Relaxed structures: Y6C2NTe3

Films of Y6C2NTe3 with (010) faces were cut to different thicknesses. Each has the bulk's composition, and bare surfaces. Indices refer to the conventional cell of the ordered crystal (C2/m). On the hexagonal axes of the simpler crystal in which C and N aren't told apart, (010) is of the type {11-20}. The in-plane lattice was held at the bulk's, and all atoms relaxed.

Y6C2NTe3 (C2/m), relaxed in PBEsol:
{"group": "C2/m", "cell": {"a": 6.522, "b": 11.293, "c": 7.215, "beta": 107.53}, "sites": [["C", "4g", 0, 0.3333, 0], ["N", "2a", 0, 0, 0], ["Te", "2d", 0, 0.5, 0.5], ["Te", "4h", 0, 0.1673, 0.5], ["Y", "4i", 0.2299, 0.5, 0.1882], ["Y", "8j", 0.2289, 0.1663, 0.1877]]}

The (010) surface of Y6C2NTe3 (C2/m), 5.6 Å film, relaxed in r2SCAN:
12
Lattice="7.2711 -0.0166 0 -1.994 6.3145 0 0 0 16.7784" pbc="T T F"
Te 2.639 3.149 5.995
Y 5.578 1.485 6.539
Y -0.301 4.813 6.539
C 0 0 6.861
Te 3.636 -0.008 8.389
Y 1.013 1.557 8.389
N -0.997 3.157 8.389
Y 4.264 4.741 8.389
C 0 0 9.918
Y 5.578 1.485 10.239
Y -0.301 4.813 10.239
Te 2.639 3.149 10.784

The (010) surface of Y6C2NTe3 (C2/m), 5.6 Å film, relaxed in PBEsol:
12
Lattice="7.2145 0.0001 0 -1.9642 6.2191 0 0 0 16.7784" pbc="T T F"
Te 2.625 3.11 6.042
Y 5.512 1.498 6.575
Y -0.262 4.721 6.575
C 0 0 6.873
Te 3.607 0 8.389
Y 1.005 1.531 8.389
N -0.982 3.11 8.389
Y 4.245 4.688 8.389
C 0 0 9.905
Y 5.512 1.498 10.203
Y -0.262 4.721 10.203
Te 2.625 3.11 10.736

The (010) surface of Y6C2NTe3 (C2/m), 11.3 Å film, relaxed in r2SCAN:
24
Lattice="7.2711 -0.0166 0 -1.994 6.3145 0 0 0 22.425" pbc="T T F"
Te 2.639 3.149 5.943
Y 5.521 1.536 6.553
Y -0.244 4.761 6.553
C 0 0 6.917
N -0.997 3.157 8.102
Te 3.636 -0.008 8.236
Y 0.992 1.533 8.284
Y 4.285 4.765 8.284
Y 5.387 1.667 10.308
Te 2.639 3.149 10.285
Y -0.11 4.631 10.308
C 0 0 10.406
C -0.997 3.157 12.019
Te 3.636 -0.008 12.14
Y 0.887 1.474 12.117
Y 4.39 4.824 12.117
Y 5.282 1.608 14.141
Y -0.005 4.69 14.141
Te 2.639 3.149 14.19
N 0 0 14.323
C -0.997 3.157 15.508
Y 0.753 1.604 15.872
Y 4.524 4.694 15.872
Te 3.636 -0.008 16.482

The (010) surface of Y6C2NTe3 (C2/m), 11.3 Å film, relaxed in PBEsol:
24
Lattice="7.2145 0.0001 0 -1.9642 6.2191 0 0 0 22.425" pbc="T T F"
Te 2.625 3.11 6.046
Y 5.462 1.535 6.635
Y -0.211 4.684 6.635
C 0 0 6.965
N -0.982 3.11 8.178
Te 3.607 0 8.299
Y 0.978 1.506 8.359
Y 4.273 4.714 8.359
Y 5.347 1.668 10.313
Te 2.625 3.11 10.316
Y -0.097 4.551 10.313
C 0 0 10.384
C -0.982 3.11 12.041
Te 3.607 0 12.109
Y 0.885 1.442 12.112
Y 4.365 4.778 12.112
Y 5.255 1.604 14.066
Te 2.625 3.11 14.126
Y -0.004 4.615 14.066
N 0 0 14.247
C -0.982 3.11 15.46
Y 0.771 1.574 15.79
Y 4.479 4.645 15.79
Te 3.607 0 16.379

The (010) surface of Y6C2NTe3 (C2/m), 16.9 Å film, relaxed in r2SCAN:
36
Lattice="7.2711 -0.0166 0 -1.994 6.3145 0 0 0 28.0716" pbc="T T F"
Te 2.639 3.149 5.877
Y 5.511 1.518 6.51
Y -0.234 4.78 6.51
C 0 0 6.85
N -0.997 3.157 8.045
Te 3.636 -0.008 8.201
Y 0.972 1.521 8.267
Y 4.305 4.776 8.267
Te 2.639 3.149 10.21
C 0 0 10.31
Y 5.381 1.655 10.283
Y -0.104 4.642 10.283
Te 3.636 -0.008 12.112
Y 0.902 1.439 12.134
C -0.997 3.157 12.1
Y 4.375 4.859 12.134
N 0 0 14.036
Y 5.371 1.689 14.036
Te 2.639 3.149 14.036
Y -0.094 4.609 14.036
Y 0.902 1.439 15.938
Y 4.375 4.859 15.938
Te 3.636 -0.008 15.96
C -0.997 3.157 15.971
C 0 0 17.761
Y 5.381 1.655 17.789
Y -0.104 4.642 17.789
Te 2.639 3.149 17.862
Y 0.972 1.521 19.805
Y 4.305 4.776 19.805
Te 3.636 -0.008 19.871
N -0.997 3.157 20.026
C 0 0 21.222
Y 5.511 1.518 21.562
Y -0.234 4.78 21.562
Te 2.639 3.149 22.194

The (010) surface of Y6C2NTe3 (C2/m), 16.9 Å film, relaxed in PBEsol:
36
Lattice="7.2145 0.0001 0 -1.9642 6.2191 0 0 0 28.0716" pbc="T T F"
Te 2.625 3.11 6.028
Y 5.457 1.522 6.626
Y -0.207 4.697 6.626
C 0 0 6.944
N -0.982 3.11 8.173
Te 3.607 0 8.3
Y 0.963 1.497 8.374
Y 4.287 4.722 8.374
Y 5.34 1.656 10.327
Te 2.625 3.11 10.281
Y -0.09 4.563 10.327
C 0 0 10.35
Te 3.607 0 12.135
C -0.982 3.11 12.133
Y 0.897 1.419 12.167
Y 4.353 4.8 12.167
N 0 0 14.036
Y 5.331 1.674 14.036
Te 2.625 3.11 14.036
Y -0.081 4.545 14.036
Te 3.607 0 15.936
Y 0.897 1.419 15.905
C -0.982 3.11 15.939
Y 4.353 4.8 15.905
C 0 0 17.721
Y 5.34 1.656 17.745
Y -0.09 4.563 17.745
Te 2.625 3.11 17.79
Y 0.963 1.497 19.698
Y 4.287 4.722 19.698
Te 3.607 0 19.772
N -0.982 3.11 19.899
C 0 0 21.127
Y 5.457 1.522 21.445
Y -0.207 4.697 21.445
Te 2.625 3.11 22.044
